Relaxed structures: LiLaTe2

In LiLaTe2, every Te atom was replaced by O, S or Se. Each began in the structure of LiLaTe2, and the atoms and the lattice relaxed within its symmetry.

LiLaTe2 (R-3m), relaxed in WC (GPAW):
{"group": "R-3m", "cell": {"a": 4.501, "c": 20.783}, "sites": [["La", "3b", 0, 0, 0.5], ["Li", "3a", 0, 0, 0], ["Te", "6c", 0, 0, 0.2553]]}

LiLaTe2 (R-3m), relaxed in sX-LDA (VASP):
{"group": "R-3m", "cell": {"a": 4.479, "c": 20.718}, "sites": [["La", "3b", 0, 0, 0.5], ["Li", "3a", 0, 0, 0], ["Te", "6c", 0, 0, 0.2559]]}

LiLaTe2 (R-3m), relaxed in AM05 (SIESTA):
{"group": "R-3m", "cell": {"a": 4.527, "c": 20.959}, "sites": [["La", "3b", 0, 0, 0.5], ["Li", "3a", 0, 0, 0], ["Te", "6c", 0, 0, 0.2549]]}

LiLaO2 (R-3m), unstable to distortion according to a learned potential, relaxed in PBEsol (VASP):
{"group": "R-3m", "cell": {"a": 3.608, "c": 14.915}, "sites": [["La", "3b", 0, 0, 0.5], ["Li", "3a", 0, 0, 0], ["O", "6c", 0, 0, 0.2475]]}

LiLaO2 (R-3m), unstable to distortion according to a learned potential, relaxed in WC (GPAW):
{"group": "R-3m", "cell": {"a": 3.616, "c": 15.0}, "sites": [["La", "3b", 0, 0, 0.5], ["Li", "3a", 0, 0, 0], ["O", "6c", 0, 0, 0.2474]]}

LiLaO2 (R-3m), unstable to distortion according to a learned potential, relaxed in HSE06 (VASP):
{"group": "R-3m", "cell": {"a": 3.616, "c": 15.18}, "sites": [["La", "3b", 0, 0, 0.5], ["Li", "3a", 0, 0, 0], ["O", "6c", 0, 0, 0.2468]]}

LiLaO2 (R-3m), unstable to distortion according to a learned potential, relaxed in sX-LDA (VASP):
{"group": "R-3m", "cell": {"a": 3.59, "c": 14.413}, "sites": [["La", "3b", 0, 0, 0.5], ["Li", "3a", 0, 0, 0], ["O", "6c", 0, 0, 0.2493]]}

LiLaS2 (R-3m), unstable to distortion according to a learned potential, relaxed in PBEsol (VASP):
{"group": "R-3m", "cell": {"a": 4.117, "c": 18.119}, "sites": [["La", "3b", 0, 0, 0.5], ["Li", "3a", 0, 0, 0], ["S", "6c", 0, 0, 0.2533]]}

LiLaS2 (R-3m), unstable to distortion according to a learned potential, relaxed in WC (GPAW):
{"group": "R-3m", "cell": {"a": 4.125, "c": 18.164}, "sites": [["La", "3b", 0, 0, 0.5], ["Li", "3a", 0, 0, 0], ["S", "6c", 0, 0, 0.2532]]}

LiLaS2 (R-3m), unstable to distortion according to a learned potential, relaxed in sX-LDA (VASP):
{"group": "R-3m", "cell": {"a": 4.107, "c": 18.048}, "sites": [["La", "3b", 0, 0, 0.5], ["Li", "3a", 0, 0, 0], ["S", "6c", 0, 0, 0.2543]]}

LiLaSe2 (R-3m), relaxed in PBEsol (VASP):
{"group": "R-3m", "cell": {"a": 4.256, "c": 19.049}, "sites": [["La", "3b", 0, 0, 0.5], ["Li", "3a", 0, 0, 0], ["Se", "6c", 0, 0, 0.2543]]}

LiLaSe2 (R-3m), relaxed in WC (GPAW):
{"group": "R-3m", "cell": {"a": 4.263, "c": 19.083}, "sites": [["La", "3b", 0, 0, 0.5], ["Li", "3a", 0, 0, 0], ["Se", "6c", 0, 0, 0.2542]]}

LiLaSe2 (R-3m), relaxed in r2SCAN (GPAW):
{"group": "R-3m", "cell": {"a": 4.303, "c": 19.538}, "sites": [["La", "3b", 0, 0, 0.5], ["Li", "3a", 0, 0, 0], ["Se", "6c", 0, 0, 0.2532]]}

LiLaSe2 (R-3m), relaxed in sX-LDA (VASP):
{"group": "R-3m", "cell": {"a": 4.237, "c": 18.965}, "sites": [["La", "3b", 0, 0, 0.5], ["Li", "3a", 0, 0, 0], ["Se", "6c", 0, 0, 0.255]]}

LiLaSe2 (R-3m), relaxed in AM05 (SIESTA):
{"group": "R-3m", "cell": {"a": 4.279, "c": 19.285}, "sites": [["La", "3b", 0, 0, 0.5], ["Li", "3a", 0, 0, 0], ["Se", "6c", 0, 0, 0.254]]}
